Cu2NiIn (F-43m)

Cu2NiIn was modelled from Cu2NiSn (F-43m; itself made from Cu3Sn by substitution) by replacing Sn by In.

PBE: plane-wave DFT (VASP), gave the structure
PET-OMat-S: machine-learned potential, relaxed for itself
r2SCAN: meta-GGA DFT (our DFT code), relaxed for itself
WC: plane-wave DFT with the Wu-Cohen GGA (GPAW), relaxed for itself

Computing times, on virtual CPUs of a shared Intel Xeon (Granite Rapids) server
Method | k-points | One run
PBE (VASP) | 10×10×10 | not given
WC (GPAW) | 10×10×10 | 3.4 min on 1 CPU
r2SCAN (our DFT code) | 10×10×10 | not given
PET-OMat-S | n/a | under 1 s on 1 CPU
One run is the wall time to compute the 4-atom cell from scratch, at fixed geometry with those k-points, plus any analysis of its bands, orbitals and charges, which differs between methods.

A machine-learned potential finds that this structure, once disturbed, distorts and gains at least 27 meV per atom. The density of states is a broadened average over interpolated bands, and can be 20% or more from the value at the Fermi level itself. The properties listed below are for a state with no moment on Ni. The Fermi velocity is from interpolated bands, which at times puts it 10 to 20% too low.

Property | Method and value
Formation energy (eV/atom) | PBE gives −0.006, PET-OMat-S gives −0.004, r2SCAN gives −0.009, WC gives −0.032
Volume per atom (Å³) | PBE gives 13.93, PET-OMat-S gives 13.77, r2SCAN gives 13.36, WC gives 13.28
Density of states at E_F (states/eV per atom) | PBE gives 0.43, r2SCAN gives 0.40, WC gives 0.42
Highest phonon at Γ (cm⁻¹) | PET-OMat-S gives 206
Mean Fermi velocity (10⁵ m/s) | PBE gives 8.1, r2SCAN gives 8.6, WC gives 8.3

It has no band gap in PBE.

At 0 K, PBE in our DFT code finds almost no stiffness against one strain.

data_Cu2NiIn
_symmetry_space_group_name_H-M 'F-43m'
_symmetry_Int_Tables_number 216
_cell_length_a 6.063
_cell_length_b 6.063
_cell_length_c 6.063
_cell_angle_alpha 90
_cell_angle_beta 90
_cell_angle_gamma 90
loop_
_atom_site_label
_atom_site_fract_x
_atom_site_fract_y
_atom_site_fract_z
Ni1 0.25 0.25 0.75
Cu1 0 0 0.5
Cu2 0.25 0.25 0.25
In1 0 0 0